Computed properties of Na2Pb2S3 (C2/m)

The starting structure is a calculated one from the Alexandria database (agm003305272).

How was it computed?
Structure relaxed by HSE06 in our DFT code. Also run on that structure: LAK (VASP). Relaxed separately: r2SCAN (our DFT code) and the machine-learned potential PET-MAD-S 1.6.

Computing times, on virtual CPUs of a shared AMD EPYC server
Method | k-points | One run
HSE06 (our DFT code) | 4×4×3 | 74 s on 1 CPU
r2SCAN (our DFT code) | 6×6×4 | 59 s on 1 CPU
LAK (VASP) | 6×6×4 | not given
DD-r2SCANH+SOC (our DFT code) | 4×4×2 | 2.1 min on 4 CPUs
PET-MAD-S 1.6 | n/a | under 1 s on 1 CPU
One run is the wall time to compute the 7-atom cell from scratch, at fixed geometry with those k-points, plus any analysis of its bands, orbitals and charges, which differs between methods. One run of DD-r2SCANH+SOC (our DFT code) leaves out the run for its permittivity. Semilocal runs correct the energies, forces and stresses of HSE06 (our DFT code) for a coarse k-mesh, and a single run's time leaves them out.

Spin-orbit coupling is left out of the properties listed below, though the crystal holds Pb. The formation energy's elemental references include the S8 molecule. The HSE06 k-mesh is coarse, which can put its gap about 0.05 eV off.

Where are the atoms?
The crystal is monoclinic (C2/m). Its primitive cell in extended XYZ format, in Å:
7
Lattice="7.0314 -2.152 0.0029 7.0314 2.152 0.0029 -2.471 0 6.6887" pbc="T T T"
Na 1.477 0 2.275
Na 10.115 0 4.419
S 0 0 0
S 1.445 0 5.069
S 10.147 0 1.625
Pb 5.098 0 0.764
Pb 6.494 0 5.931

Na has 4 S at 2.71 to 2.79 Å; Pb has 5 S at 2.66 to 3.05 Å.

What does the calculation predict?
Property | HSE06 | r2SCAN | PET-MAD-S 1.6 | LAK
Band gap (eV) | 1.94 | 1.49 | n/a | 1.38
Formation energy (eV/atom) | −0.819 | −0.924 | −0.946 | n/a
Volume per atom (Å³) | 28.92 | 28.73 | 28.94 | n/a
Bulk modulus (GPa) | 25 | 25 | 25 | n/a
Harmonic-mean electron mass (m_e) | n/a | 0.477 | n/a | n/a
Shear modulus (GPa) | 14 | 14 | 14 | n/a
Debye temperature from elasticity (K) | 191 | 189 | 187 | n/a

In HSE06 the gap is indirect. Local-orbital LDA in the program SIESTA disagrees on the band gap, giving 0.87 eV.

What is known of its stability?
At 0 K, PBEsol in our DFT code finds no imaginary vibration at the zone centre.